Relaxed structures: Cr2AlBi

Biaxial strain was applied to Cr2AlBi in the (001) plane. Positive strain is tensile. The atoms and the rest of the lattice relaxed, so that the only stress is the imposed one.

Cr2AlBi (P21), +1% biaxial strain in the (001) plane, spin-polarized, relaxed in LDA (VASP):
{"group": "P2_1", "cell": {"a": 4.899, "b": 5.105, "c": 4.97, "beta": 90.87}, "sites": [["Al", "2a", 0.149, 0.6518, 0.5909], ["Bi", "2a", 0.3237, 0.3527, 0.0957], ["Cr", "2a", 0.1565, 0.8646, 0.1447], ["Cr", "2a", 0.3568, 0.1309, 0.599]]}

Cr2AlBi (P21), +2% biaxial strain in the (001) plane, spin-polarized, relaxed in LDA (VASP):
{"group": "P2_1", "cell": {"a": 4.845, "b": 5.156, "c": 5.02, "beta": 90.98}, "sites": [["Al", "2a", 0.1528, 0.6504, 0.5919], ["Bi", "2a", 0.323, 0.3513, 0.0986], ["Cr", "2a", 0.1574, 0.8632, 0.1512], ["Cr", "2a", 0.3544, 0.1352, 0.6032]]}

Cr2AlBi (P21), +3% biaxial strain in the (001) plane, spin-polarized, relaxed in LDA (VASP):
{"group": "P2_1", "cell": {"a": 4.791, "b": 5.206, "c": 5.069, "beta": 91.18}, "sites": [["Al", "2a", 0.1563, 0.6485, 0.5927], ["Bi", "2a", 0.3217, 0.3501, 0.101], ["Cr", "2a", 0.1594, 0.8619, 0.1583], ["Cr", "2a", 0.3526, 0.1395, 0.6071]]}

Cr2AlBi (P21), +3% biaxial strain in the (001) plane, other dimensions held, spin-polarized, relaxed in LDA (VASP):
{"group": "P2_1", "cell": {"a": 4.951, "b": 5.206, "c": 5.069, "beta": 90.82}, "sites": [["Al", "2a", 0.149, 0.6507, 0.5887], ["Bi", "2a", 0.3225, 0.3527, 0.0947], ["Cr", "2a", 0.1574, 0.8661, 0.1501], ["Cr", "2a", 0.3575, 0.1304, 0.5995]]}
